Relaxed structures: Zr3As4

In Zr3As4, every Zr atom was replaced by Ti, Ge, Sn or Hf. Each began in the structure of Zr3As4, and the atoms and the lattice relaxed within its symmetry.

Zr3As4 (I-43d), relaxed in SG4 (VASP):
{"group": "I-43d", "cell": {"a": 8.065}, "sites": [["As", "16c", 0.0803, 0.4197, 0.5803], ["Zr", "12b", 0, 0.25, 0.875]]}

Ti3As4 (I-43d), relaxed in r2SCAN (our DFT code):
{"group": "I-43d", "cell": {"a": 7.788}, "sites": [["As", "16c", 0.0772, 0.4228, 0.5772], ["Ti", "12b", 0, 0.25, 0.875]]}

Ti3As4 (I-43d), relaxed in PBEsol (our DFT code):
{"group": "I-43d", "cell": {"a": 7.706}, "sites": [["As", "16c", 0.0787, 0.4213, 0.5787], ["Ti", "12b", 0, 0.25, 0.875]]}

Ti3As4 (I-43d), relaxed in SG4 (VASP):
{"group": "I-43d", "cell": {"a": 7.699}, "sites": [["As", "16c", 0.0789, 0.4211, 0.5789], ["Ti", "12b", 0, 0.25, 0.875]]}

Ti3As4 (I-43d), relaxed in HSE06 (our DFT code):
{"group": "I-43d", "cell": {"a": 7.741}, "sites": [["As", "16c", 0.0779, 0.4221, 0.5779], ["Ti", "12b", 0, 0.25, 0.875]]}

Ge3As4 (I-43d), relaxed in PBEsol (our DFT code):
{"group": "I-43d", "cell": {"a": 8.543}, "sites": [["As", "16c", 0.0185, 0.4815, 0.5185], ["Ge", "12b", 0, 0.25, 0.875]]}

Ge3As4 (I-43d), relaxed in SG4 (VASP):
{"group": "I-43d", "cell": {"a": 8.387}, "sites": [["As", "16c", 0.0274, 0.4726, 0.5274], ["Ge", "12b", 0, 0.25, 0.875]]}

Ge3As4 (I-43d), relaxed in HSE06 (our DFT code):
{"group": "I-43d", "cell": {"a": 8.626}, "sites": [["As", "16c", 0.0132, 0.4868, 0.5132], ["Ge", "12b", 0, 0.25, 0.875]]}

Sn3As4 (I-43d), relaxed in r2SCAN (our DFT code):
{"group": "I-43d", "cell": {"a": 9.194}, "sites": [["As", "16c", 0.0164, 0.4836, 0.5164], ["Sn", "12b", 0, 0.25, 0.875]]}

Sn3As4 (I-43d), relaxed in PBEsol (our DFT code):
{"group": "I-43d", "cell": {"a": 9.041}, "sites": [["As", "16c", 0.0237, 0.4763, 0.5237], ["Sn", "12b", 0, 0.25, 0.875]]}

Sn3As4 (I-43d), relaxed in HSE06 (our DFT code):
{"group": "I-43d", "cell": {"a": 9.164}, "sites": [["As", "16c", 0.0166, 0.4834, 0.5166], ["Sn", "12b", 0, 0.25, 0.875]]}

Hf3As4 (I-43d), relaxed in r2SCAN (our DFT code):
{"group": "I-43d", "cell": {"a": 8.109}, "sites": [["As", "16c", 0.0769, 0.4231, 0.5769], ["Hf", "12b", 0, 0.25, 0.875]]}

Hf3As4 (I-43d), relaxed in SG4 (VASP):
{"group": "I-43d", "cell": {"a": 8.016}, "sites": [["As", "16c", 0.0789, 0.4211, 0.5789], ["Hf", "12b", 0, 0.25, 0.875]]}

Hf3As4 (I-43d), relaxed in HSE06 (our DFT code):
{"group": "I-43d", "cell": {"a": 8.1}, "sites": [["As", "16c", 0.0779, 0.4221, 0.5779], ["Hf", "12b", 0, 0.25, 0.875]]}

Ge3As4 (I-43d), held on the lattice of Zr3As4, relaxed in r2SCAN (our DFT code) (doubtful: two programs disagree under PBEsol):
{"group": "I-43d", "cell": {"a": 8.166}, "sites": [["As", "16c", 0.0272, 0.4728, 0.5272], ["Ge", "12b", 0, 0.25, 0.875]]}

Ge3As4 (I-43d), held on the lattice of Zr3As4, relaxed in PBEsol (our DFT code) (doubtful: two programs disagree under PBEsol):
{"group": "I-43d", "cell": {"a": 8.073}, "sites": [["As", "16c", 0.0489, 0.4511, 0.5489], ["Ge", "12b", 0, 0.25, 0.875]]}

Ge3As4 (I-43d), held on the lattice of Zr3As4, relaxed in SG4 (VASP):
{"group": "I-43d", "cell": {"a": 8.065}, "sites": [["As", "16c", 0.0555, 0.4445, 0.5555], ["Ge", "12b", 0, 0.25, 0.875]]}

Ge3As4 (I-43d), held on the lattice of Zr3As4, relaxed in HSE06 (our DFT code):
{"group": "I-43d", "cell": {"a": 8.126}, "sites": [["As", "16c", 0.0306, 0.4694, 0.5306], ["Ge", "12b", 0, 0.25, 0.875]]}
